Relaxed structures: SnSe

In SnSe, a fraction x of the Sn atoms was replaced by Ca. Every composition used one cell of 8 atoms with 4 of these sites, and the atoms and the lattice relaxed.

SnSe (Fm-3m), relaxed in r2SCAN (VASP):
{"group": "Fm-3m", "cell": {"a": 6.024}, "sites": [["Se", "4b", 0, 0, 0.5], ["Sn", "4a", 0, 0, 0]]}

SnSe (Fm-3m), relaxed in vdW-DF3-opt2 (Quantum ESPRESSO):
{"group": "Fm-3m", "cell": {"a": 6.017}, "sites": [["Se", "4b", 0, 0, 0.5], ["Sn", "4a", 0, 0, 0]]}

SnSe (Fm-3m), relaxed in MS2 (GPAW):
{"group": "Fm-3m", "cell": {"a": 5.972}, "sites": [["Se", "4b", 0, 0, 0.5], ["Sn", "4a", 0, 0, 0]]}

SnSe (Fm-3m), relaxed in r2SCANh (VASP):
{"group": "Fm-3m", "cell": {"a": 6.006}, "sites": [["Se", "4b", 0, 0, 0.5], ["Sn", "4a", 0, 0, 0]]}

SnSe (Fm-3m), relaxed in HSE06 (VASP):
{"group": "Fm-3m", "cell": {"a": 6.008}, "sites": [["Se", "4b", 0, 0, 0.5], ["Sn", "4a", 0, 0, 0]]}

CaSn3Se4 (Pm-3m), relaxed in r2SCAN (VASP):
{"group": "Pm-3m", "cell": {"a": 6.008}, "sites": [["Ca", "1a", 0, 0, 0], ["Se", "1b", 0.5, 0.5, 0.5], ["Se", "3d", 0, 0, 0.5], ["Sn", "3c", 0, 0.5, 0.5]]}

CaSn3Se4 (Pm-3m), relaxed in vdW-DF3-opt2 (Quantum ESPRESSO):
{"group": "Pm-3m", "cell": {"a": 5.988}, "sites": [["Ca", "1a", 0, 0, 0], ["Se", "1b", 0.5, 0.5, 0.5], ["Se", "3d", 0, 0, 0.5], ["Sn", "3c", 0, 0.5, 0.5]]}

CaSn3Se4 (Pm-3m), relaxed in HSE06 (VASP):
{"group": "Pm-3m", "cell": {"a": 5.998}, "sites": [["Ca", "1a", 0, 0, 0], ["Se", "1b", 0.5, 0.5, 0.5], ["Se", "3d", 0, 0, 0.5], ["Sn", "3c", 0, 0.5, 0.5]]}

CaSnSe2 (P4/mmm), relaxed in vdW-DF3-opt2 (Quantum ESPRESSO):
{"group": "P4/mmm", "cell": {"a": 4.211, "c": 5.951}, "sites": [["Ca", "1a", 0, 0, 0], ["Se", "1b", 0, 0, 0.5], ["Se", "1c", 0.5, 0.5, 0], ["Sn", "1d", 0.5, 0.5, 0.5]]}

CaSnSe2 (P4/mmm), relaxed in LDA (GPAW):
{"group": "P4/mmm", "cell": {"a": 4.142, "c": 5.852}, "sites": [["Ca", "1a", 0, 0, 0], ["Se", "1b", 0, 0, 0.5], ["Se", "1c", 0.5, 0.5, 0], ["Sn", "1d", 0.5, 0.5, 0.5]]}

CaSnSe2 (P4/mmm), relaxed in MS2 (GPAW):
{"group": "P4/mmm", "cell": {"a": 4.214, "c": 5.953}, "sites": [["Ca", "1a", 0, 0, 0], ["Se", "1b", 0, 0, 0.5], ["Se", "1c", 0.5, 0.5, 0], ["Sn", "1d", 0.5, 0.5, 0.5]]}

CaSnSe2 (P4/mmm), relaxed in r2SCANh (VASP):
{"group": "P4/mmm", "cell": {"a": 4.229, "c": 5.986}, "sites": [["Ca", "1a", 0, 0, 0], ["Se", "1b", 0, 0, 0.5], ["Se", "1c", 0.5, 0.5, 0], ["Sn", "1d", 0.5, 0.5, 0.5]]}

CaSnSe2 (P4/mmm), relaxed in HSE06 (VASP):
{"group": "P4/mmm", "cell": {"a": 4.231, "c": 5.989}, "sites": [["Ca", "1a", 0, 0, 0], ["Se", "1b", 0, 0, 0.5], ["Se", "1c", 0.5, 0.5, 0], ["Sn", "1d", 0.5, 0.5, 0.5]]}

Ca3SnSe4 (Pm-3m), relaxed in vdW-DF3-opt2 (Quantum ESPRESSO):
{"group": "Pm-3m", "cell": {"a": 5.917}, "sites": [["Ca", "3d", 0, 0, 0.5], ["Se", "1a", 0, 0, 0], ["Se", "3c", 0, 0.5, 0.5], ["Sn", "1b", 0.5, 0.5, 0.5]]}

Ca3SnSe4 (Pm-3m), relaxed in HSE06 (VASP):
{"group": "Pm-3m", "cell": {"a": 5.968}, "sites": [["Ca", "3d", 0, 0, 0.5], ["Se", "1a", 0, 0, 0], ["Se", "3c", 0, 0.5, 0.5], ["Sn", "1b", 0.5, 0.5, 0.5]]}

CaSe (Fm-3m), relaxed in r2SCAN (VASP):
{"group": "Fm-3m", "cell": {"a": 5.943}, "sites": [["Ca", "4a", 0, 0, 0], ["Se", "4b", 0, 0, 0.5]]}

CaSe (Fm-3m), relaxed in vdW-DF3-opt2 (Quantum ESPRESSO):
{"group": "Fm-3m", "cell": {"a": 5.878}, "sites": [["Ca", "4a", 0, 0, 0], ["Se", "4b", 0, 0, 0.5]]}

CaSe (Fm-3m), relaxed in MS2 (GPAW):
{"group": "Fm-3m", "cell": {"a": 5.938}, "sites": [["Ca", "4a", 0, 0, 0], ["Se", "4b", 0, 0, 0.5]]}

CaSe (Fm-3m), relaxed in r2SCANh (VASP):
{"group": "Fm-3m", "cell": {"a": 5.941}, "sites": [["Ca", "4a", 0, 0, 0], ["Se", "4b", 0, 0, 0.5]]}

CaSe (Fm-3m), relaxed in HSE06 (VASP):
{"group": "Fm-3m", "cell": {"a": 5.944}, "sites": [["Ca", "4a", 0, 0, 0], ["Se", "4b", 0, 0, 0.5]]}
